Relaxed structures: Mg5ZnO6

In Mg5ZnO6, one O atom in 12 (next to 4 Mg and 2 Zn) was replaced by N, F or P. All runs used one cell of 24 atoms, in which the atoms and the lattice relaxed.

N substituting for O (next to 4 Mg and 2 Zn) in Mg5ZnO6 (C2/m), 1 in 12, spin-polarized, relaxed in r2SCAN (VASP):
24
Lattice="-1.7301 2.9694 4.8808 1.7276 2.9645 -4.8787 -6.0552 -1.4826 -4.882" pbc="T T T"
Mg -5.176 1.48 -7.328
O -1.742 1.49 -6.103
O -4.294 2.972 -6.119
Mg -3.474 1.485 -4.887
Mg -0.864 2.968 -4.878
O -2.605 -0.002 -3.668
O -2.614 2.969 -3.678
O -5.186 4.451 -3.66
O -5.141 1.485 -3.597
O -0.029 1.486 -3.635
Mg -1.768 1.488 -2.467
Mg -1.77 4.445 -2.464
Mg -4.312 0.004 -2.434
Mg -6.916 1.485 -2.44
Mg -4.31 2.965 -2.432
O -0.89 -0.002 -1.249
O -3.453 1.478 -1.213
O -6.014 2.96 -1.239
N -0.842 2.969 -1.184
Mg -5.198 1.484 -0.014
Zn 0 1.514 -0.005
Mg -2.608 2.97 0.009
Zn 0 4.424 -0.002
O -1.755 1.481 1.246

N substituting for O (next to 4 Mg and 2 Zn) in Mg5ZnO6 (C2/m), 1 in 12, spin-polarized, relaxed in PBEsol (Quantum ESPRESSO):
24
Lattice="-1.7492 2.9837 4.8815 1.7483 2.9815 -4.8805 -6.0705 -1.4912 -4.8636" pbc="T T T"
Mg -5.176 1.49 -7.307
O -1.735 1.499 -6.094
O -4.284 2.99 -6.113
Mg -3.477 1.492 -4.879
Mg -0.855 2.983 -4.864
O -2.609 -0.003 -3.654
O -2.613 2.984 -3.656
O -5.21 4.474 -3.672
O -5.165 1.492 -3.603
O -0.022 1.495 -3.626
Mg -4.325 0.002 -2.428
Mg -6.939 1.492 -2.421
Mg -1.765 1.492 -2.438
Mg -4.322 2.981 -2.426
Mg -1.765 4.471 -2.437
O -0.885 -0.002 -1.233
O -3.468 1.483 -1.203
O -6.026 2.975 -1.233
N -0.832 2.984 -1.168
Mg -5.222 1.491 -0.005
Zn -0.01 1.523 -0.024
Mg -2.623 2.983 0.016
Zn -0.009 4.445 -0.022
O -1.768 1.488 1.258

F substituting for O (next to 4 Mg and 2 Zn) in Mg5ZnO6 (C2/m), 1 in 12, spin-polarized, relaxed in r2SCAN (VASP):
24
Lattice="-1.7092 2.9937 4.9246 1.7085 2.9946 -4.9255 -6.1151 -1.4956 -4.9724" pbc="T T T"
Mg -5.211 1.497 -7.448
O -4.355 2.989 -6.213
Mg -3.53 1.507 -4.954
Zn -6.052 0.003 -4.886
Zn -6.055 2.993 -4.884
Mg -0.864 2.996 -4.94
O -2.645 2.999 -3.754
O -0.059 1.502 -3.664
O -5.187 4.493 -3.677
O -5.147 1.497 -3.59
Mg -1.814 4.551 -2.55
Mg -4.342 0.001 -2.455
Mg -1.817 1.438 -2.548
Mg -6.975 1.499 -2.482
Mg -4.318 2.993 -2.464
F -1.124 2.996 -1.547
O -0.915 0 -1.29
O -6.058 3.001 -1.284
O -3.447 1.502 -1.229
O -3.464 4.488 -1.247
Mg -5.214 1.489 -0.045
Mg -2.623 2.995 0.006
O -4.354 2.991 1.181
O -1.762 1.493 1.264

F substituting for O (next to 4 Mg and 2 Zn) in Mg5ZnO6 (C2/m), 1 in 12, spin-polarized, relaxed in PBEsol (Quantum ESPRESSO):
24
Lattice="-1.7183 3.0105 4.9393 1.718 3.0104 -4.9394 -6.13 -1.5049 -4.9806" pbc="T T T"
Mg -5.221 1.504 -7.463
O -4.37 3.004 -6.225
Mg -3.541 1.514 -4.968
Mg -0.862 3.01 -4.951
Zn -6.064 -0.025 -4.893
Zn -6.068 3.037 -4.891
O -2.647 3.013 -3.754
O -0.052 1.508 -3.679
O -5.196 4.517 -3.677
O -5.181 1.504 -3.625
Mg -4.355 0.004 -2.461
Mg -1.817 1.448 -2.549
Mg -4.332 3.007 -2.469
Mg -1.816 4.573 -2.549
F -1.095 3.011 -1.517
O -0.913 -0.001 -1.29
O -6.084 3.018 -1.282
O -3.461 1.511 -1.233
O -3.474 4.511 -1.246
Mg -5.23 1.497 -0.041
Mg -2.632 3.012 0.012
O -4.371 3.008 1.189
O -1.765 1.502 1.262
Mg -0.866 3.012 2.49

P substituting for O (next to 4 Mg and 2 Zn) in Mg5ZnO6 (C2/m), 1 in 12, relaxed in r2SCAN (VASP):
24
Lattice="-1.8329 3.0284 4.9728 1.8348 3.0244 -4.9693 -6.2621 -1.5183 -4.9171" pbc="T T T"
Mg -5.223 1.507 -7.508
O -1.827 1.532 -6.187
O -4.361 3.056 -6.234
Mg -3.609 1.537 -4.969
Zn -6.069 -0.105 -4.926
Mg -0.832 3.029 -4.922
Zn -6.091 3.124 -4.913
O -2.741 -0.01 -3.712
O -2.743 3.03 -3.729
O -5.331 4.537 -3.696
O -5.242 1.51 -3.591
O -0.085 1.527 -3.638
Mg -1.909 1.446 -2.537
Mg -1.915 4.598 -2.534
Mg -4.474 0.026 -2.408
Mg -4.43 2.993 -2.42
O -0.951 -0.004 -1.25
O -3.608 1.484 -1.181
O -6.166 2.99 -1.249
P -0.851 3.024 -1.076
Mg -5.357 1.482 -0.031
Mg -2.898 3.033 0.111
O -1.918 1.498 1.34
Mg -0.922 3.024 2.404

P substituting for O (next to 4 Mg and 2 Zn) in Mg5ZnO6 (C2/m), 1 in 12, relaxed in PBEsol (Quantum ESPRESSO):
24
Lattice="-1.8433 3.0349 4.982 1.8447 3.0296 -4.9781 -6.2856 -1.521 -4.9221" pbc="T T T"
Mg -5.249 1.513 -7.522
O -1.829 1.533 -6.195
O -4.379 3.059 -6.246
Mg -3.627 1.54 -4.977
Zn -6.07 -0.106 -4.938
Mg -0.827 3.035 -4.929
Zn -6.108 3.137 -4.921
O -2.756 -0.01 -3.715
O -2.754 3.036 -3.728
O -5.354 4.545 -3.705
O -5.265 1.513 -3.6
O -0.089 1.532 -3.637
Mg -1.917 1.452 -2.536
Mg -1.922 4.604 -2.532
Mg -4.49 0.024 -2.412
Mg -4.447 3 -2.424
O -6.19 2.996 -1.252
O -0.951 -0.004 -1.243
O -3.619 1.487 -1.181
P -0.851 3.028 -1.059
Mg -5.379 1.483 -0.031
Mg -2.916 3.039 0.114
O -1.934 1.502 1.349
Mg -0.93 3.03 2.396
